Computed properties of La3IrAu (Cmcm)

The starting structure is a calculated one from the Alexandria database (agm005745209).

Method
Our DFT code relaxed the cell in r2SCAN, with our DFT code's soft PAW datasets, plane waves to 500 eV, Gaussian smearing of 0.1 eV. That geometry also served for the hybrid HSE06 (our DFT code). A copy was also relaxed with PBEsol (our DFT code) and the machine-learned potential SevenNet-0.

Computing times, on virtual CPUs of a shared AMD EPYC server
Method | k-points | One run
r2SCAN (our DFT code) | 9×9×3 | 2.2 min on 1 CPU
r2SCAN (VASP) | 9×9×3 | not given
PBEsol (our DFT code) | 9×9×3 | 88 s on 1 CPU
r2SCAN+SOC (our DFT code) | 9×9×3 | 1.7 min on 4 CPUs
HSE06 (our DFT code) | 9×9×3 | 74 s on 12 CPUs
HSEsol (our DFT code) | 9×9×3 | 50 s on 12 CPUs
SevenNet-0 | n/a | under 1 s on 1 CPU
One run is the wall time to compute the 10-atom cell from scratch, at fixed geometry with those k-points, plus any analysis of its bands, orbitals and charges, which differs between methods.

HSE06 tends to make a metal's bands too wide and its moments too large, so a GGA is often nearer to measurement. The density of states is a broadened average over interpolated bands, and can be 20% or more from the value at the Fermi level itself.

Properties
Formation energy (eV/atom): r2SCAN gives −0.773, PBEsol gives −0.628, SevenNet-0 gives −0.717
Volume per atom (Å³): r2SCAN gives 30.39, PBEsol gives 28.97, SevenNet-0 gives 30.41
Bulk modulus (GPa): SevenNet-0 gives 46
Density of states at E_F (states/eV per atom): r2SCAN gives 0.80, HSE06 gives 0.64, PBEsol gives 0.85
Highest phonon at Γ (cm⁻¹): PBEsol gives 149, SevenNet-0 gives 137

It has no band gap in r2SCAN. It has none in HSE06 or HSEsol either.

Stability
At 0 K, PBEsol finds almost no stiffness against one strain.

Structure
The crystal is orthorhombic (Cmcm). Its primitive cell in POSCAR format:
La3IrAu
1.0
2.102 -6.7145 0
2.102 6.7145 0
0 0 10.7656
La Ir Au
6 2 2
Direct
0.9189 0.0811 0.25
0.0811 0.9189 0.75
0.6367 0.3633 0.0599
0.3633 0.6367 0.9401
0.3633 0.6367 0.5599
0.6367 0.3633 0.4401
0 0 0
0 0 0.5
0.2507 0.7493 0.25
0.7493 0.2507 0.75